V2Rh2Pd (Cmcm)

The starting structure is that of Ti2Pd3 (Cmcm), with Ti replaced by V, and the Pd on one of its sites replaced by Rh.

Method
VASP relaxed the atoms and the lattice in PBE, with PBE PAW potentials (V_pv, Rh_pv, Pd), a 520 eV cutoff, Gaussian smearing of 0.1 eV and 6×6×6 k-points along the computed cell's own vectors. The spins are collinear and spin–orbit coupling is left out, so no moment has an orbital part. An atom's moment is the part within a sphere round it, so the atoms' moments needn't add up to the cell's. In a test, such moments on V to Ni lay typically 0.2 to 0.4 μB from measured ordered moments. In a test, a search of spin orders like the one below ended with antiparallel spins for three in four known antiferromagnets, and with parallel ones for seven in eight ferromagnets.

Computing times, on virtual CPUs of a shared Intel Xeon server
Method | k-points | Work | Runs | Total CPU time
PBE (VASP) | 6×6×6 | 1 cell of 10 atoms, relaxed | 6 | 6.8 h
A total includes any relaxation, mostly from another method's geometry, and further runs for band edges, spin states, other properties or references, whose cells and meshes can differ.

The PBE formation energy is against the pure elements, each relaxed by the same method, and has no fitted corrections. In a test on known compounds, such values lay typically 0.05 eV per atom from measured enthalpies, and over 0.18 in one case of ten. It doesn't show whether the crystal is stable against other compounds.

Structure
The crystal is orthorhombic, Cmcm (No. 63), with a = 13.763 Å, b = 4.705 Å, c = 4.363 Å. These and the sites are of the conventional cell, and the computed one has 10 atoms.

Element | Site | Position | Spin moment in PBE (μB)
V | 8g | 0.3908, 0.3205, 1/4 | 0.77
Rh | 8g | 0.1972, 0.3258, 1/4 | −0.05
Pd | 4c | 0, 0.3157, 1/4 | 0.03

Results
Net spin moment of the 10-atom cell: PBE gives 3.37 μB
Formation energy: PBE gives −0.284 eV/atom
Volume: PBE gives 14.13 Å³ per atom

In PBE the state given has parallel spins, and no gap or one of under 0.1 eV. Its spins started with sizes of 2.5 μB on V. The crystal was first relaxed from a start with parallel spins, and two other patterns of signs were then tried at that geometry. The first state is the one given. The nearest other had antiparallel spins that cancel, and lay 5 meV per atom of V above it. So small a difference leaves the true order open. The relaxation kept the symmetry of the atoms and their starting spins. Any distortions of under 0.02 Å were then averaged out.